Crystal record: TiNbCB (R3m)

TiNbCB was modelled from TiNbCN (R3m; itself made from TiN by substitution) by replacing N by B.

Method
Structure relaxed by PBEsol in the program VASP. Relaxed separately: the machine-learned potential MACE-MPA-0.

Computing times, on virtual CPUs of a shared server
Method | k-points | One run
PBEsol (VASP) | 15×15×15 | 3.8 min on 1 CPU
MACE-MPA-0 | n/a | under 1 s on 1 CPU
One run is the wall time to compute the 4-atom cell from scratch, at fixed geometry with those k-points, plus any analysis of its bands, orbitals and charges, which differs between methods.

The density of states is a broadened average over interpolated bands, and can be 20% or more from the value at the Fermi level itself. The formation energy's elemental references include diamond-cubic C. The Fermi velocity is from interpolated bands, which at times puts it 10 to 20% too low.

Structure
Trigonal, R3m (No. 160, hexagonal axes), with a = 3.138 Å, c = 15.464 Å
C 3a (0, 0, 0.7479)
B 3a (0, 0, 0.2519)
Ti 3a (0, 0, 0.0030)
Nb 3a (0, 0, 0.4971)

Properties
Property | PBEsol | MACE-MPA-0
Formation energy (eV/atom) | −0.695 | −0.629
Volume per atom (Å³) | 10.99 | 11.41
Bulk modulus (GPa) | n/a | 259
Density of states at E_F (states/eV per atom) | 0.20 | n/a
Mean Fermi velocity (10⁵ m/s) | 4.7 | n/a

It has no band gap in PBEsol, and the states at the Fermi level are mainly Nb d and Ti d.

Stability
At 0 K, MACE-MPA-0 finds no imaginary vibration in a supercell of 16 atoms.